Relaxed structures: NbO2

The crystal structure of NbO2 was changed from I41/a to anatase, rutile or fluorite. The composition was held, and the atoms and the lattice relaxed within each structure's symmetry.

NbO2 (I41/a), relaxed in LDA (VASP):
{"group": "I4_1/a", "origin": 2, "cell": {"a": 13.645, "c": 6.013}, "sites": [["Nb", "16f", 0.1116, 0.3791, 0.9751], ["Nb", "16f", 0.1244, 0.1186, 0.7228], ["O", "16f", 0.0142, 0.1284, 0.4786], ["O", "16f", 0.0299, 0.1219, 0.0099], ["O", "16f", 0.1241, 0.4762, 0.2508], ["O", "16f", 0.1267, 0.4881, 0.7514]]}

NbO2 (I41/a), relaxed in mBEEF (VASP):
{"group": "I4_1/a", "origin": 2, "cell": {"a": 13.715, "c": 5.986}, "sites": [["Nb", "16f", 0.113, 0.3756, 0.973], ["Nb", "16f", 0.1255, 0.1149, 0.7169], ["O", "16f", 0.0137, 0.1258, 0.4902], ["O", "16f", 0.025, 0.1246, 0.0019], ["O", "16f", 0.1248, 0.4774, 0.2498], ["O", "16f", 0.1249, 0.4863, 0.7582]]}

NbO2 (I41/a), relaxed in r2SCAN+SOC (our DFT code):
{"group": "I4_1/a", "origin": 2, "cell": {"a": 13.729, "c": 5.99}, "sites": [["Nb", "16f", 0.114, 0.3756, 0.9737], ["Nb", "16f", 0.1251, 0.1155, 0.7206], ["O", "16f", 0.0127, 0.1258, 0.4898], ["O", "16f", 0.0258, 0.1243, 0.0032], ["O", "16f", 0.125, 0.4762, 0.2487], ["O", "16f", 0.125, 0.4871, 0.7572]]}

NbO2 (I41/a), relaxed in HISS (our DFT code):
{"group": "I4_1/a", "origin": 2, "cell": {"a": 13.7, "c": 5.899}, "sites": [["Nb", "16f", 0.115, 0.3746, 0.9734], ["Nb", "16f", 0.1249, 0.1144, 0.7216], ["O", "16f", 0.013, 0.1253, 0.4975], ["O", "16f", 0.025, 0.1249, 0.9994], ["O", "16f", 0.1247, 0.4865, 0.7537], ["O", "16f", 0.1252, 0.4749, 0.2507]]}

NbO2 (I41/amd), unstable to distortion according to a learned potential, relaxed in LDA (VASP):
{"group": "I4_1/amd", "origin": 2, "cell": {"a": 4.019, "c": 8.685}, "sites": [["Nb", "4a", 0, 0.25, 0.875], ["O", "8e", 0, 0.25, 0.1217]]}

NbO2 (I41/amd), unstable to distortion according to a learned potential, relaxed in mBEEF (VASP):
{"group": "I4_1/amd", "origin": 2, "cell": {"a": 3.998, "c": 8.811}, "sites": [["Nb", "4a", 0, 0.25, 0.875], ["O", "8e", 0, 0.25, 0.1186]]}

NbO2 (I41/amd), unstable to distortion according to a learned potential, relaxed in r2SCAN+SOC (our DFT code):
{"group": "I4_1/amd", "origin": 2, "cell": {"a": 4.014, "c": 8.802}, "sites": [["Nb", "4a", 0, 0.25, 0.875], ["O", "8e", 0, 0.25, 0.1193]]}

NbO2 (I41/amd), unstable to distortion according to a learned potential, relaxed in HISS (our DFT code):
{"group": "I4_1/amd", "origin": 2, "cell": {"a": 3.977, "c": 8.77}, "sites": [["Nb", "4a", 0, 0.25, 0.875], ["O", "8e", 0, 0.25, 0.1192]]}

NbO2 (P42/mnm), unstable to distortion according to a learned potential, relaxed in mBEEF (VASP):
{"group": "P4_2/mnm", "cell": {"a": 4.935, "c": 2.876}, "sites": [["Nb", "2a", 0, 0, 0], ["O", "4f", 0.2135, 0.7865, 0.5]]}

NbO2 (P42/mnm), unstable to distortion according to a learned potential, relaxed in r2SCAN+SOC (our DFT code):
{"group": "P4_2/mnm", "cell": {"a": 4.944, "c": 2.889}, "sites": [["Nb", "2a", 0, 0, 0], ["O", "4f", 0.2132, 0.7868, 0.5]]}

NbO2 (Fm-3m), relaxed in LDA (VASP):
{"group": "Fm-3m", "cell": {"a": 4.954}, "sites": [["Nb", "4a", 0, 0, 0], ["O", "8c", 0.25, 0.25, 0.25]]}

NbO2 (Fm-3m), relaxed in mBEEF (VASP):
{"group": "Fm-3m", "cell": {"a": 4.962}, "sites": [["Nb", "4a", 0, 0, 0], ["O", "8c", 0.25, 0.25, 0.25]]}

NbO2 (Fm-3m), relaxed in r2SCAN+SOC (our DFT code):
{"group": "Fm-3m", "cell": {"a": 4.971}, "sites": [["Nb", "4a", 0, 0, 0], ["O", "8c", 0.25, 0.25, 0.25]]}
